Crystal record: GeSiC3 (R3m)

The starting structure is that of C (Fd-3m), with 1/5 of the C replaced by Ge and 1/5 of the C replaced by Si in one ordered arrangement.

Structure relaxed by r2SCAN+rVV10 in the program VASP.

Computing times, on virtual CPUs of a shared Intel Xeon server
Method | k-points | One run
r2SCAN+rVV10 (VASP) | 12×12×12 | 3.3 min on 6 CPUs
rMS-RPBEl (VASP) | 12×12×12 | 3.6 min on 4 CPUs
rSCAN (VASP) | 12×12×12 | 6.3 min on 2 CPUs
One run is the wall time to compute the 10-atom cell from scratch, at fixed geometry with those k-points, plus any analysis of its bands, orbitals and charges, which differs between methods.

A machine-learned potential finds that this structure, once disturbed, distorts and gains at least 18 meV per atom. The formation energy's elemental references include diamond-cubic C. The density of states is a broadened average over interpolated bands, and can be 20% or more from the value at the Fermi level itself.

data_GeSiC3
_symmetry_space_group_name_H-M 'R3m'
_symmetry_Int_Tables_number 160
_cell_length_a 2.85
_cell_length_b 2.85
_cell_length_c 44.704
_cell_angle_alpha 90
_cell_angle_beta 90
_cell_angle_gamma 120
loop_
_atom_site_label
_atom_site_fract_x
_atom_site_fract_y
_atom_site_fract_z
C1 0 0 0.0251
C2 0 0 0.3694
C3 0 0 0.4037
C4 0 0 0.7484
C5 0 0 0.1393
C6 0 0 0.5349
Si1 0 0 0.7906
Si2 0 0 0.5765
Ge1 0 0 0.1829
Ge2 0 0 0.9792

In r2SCAN+rVV10 it is unstable against its elements.

Method | Formation energy (eV/atom) | Volume per atom (Å³) | Density of states at E_F (states/eV per atom)
r2SCAN+rVV10 | 0.613 | 10.48 | 0.12

It has no band gap in r2SCAN+rVV10.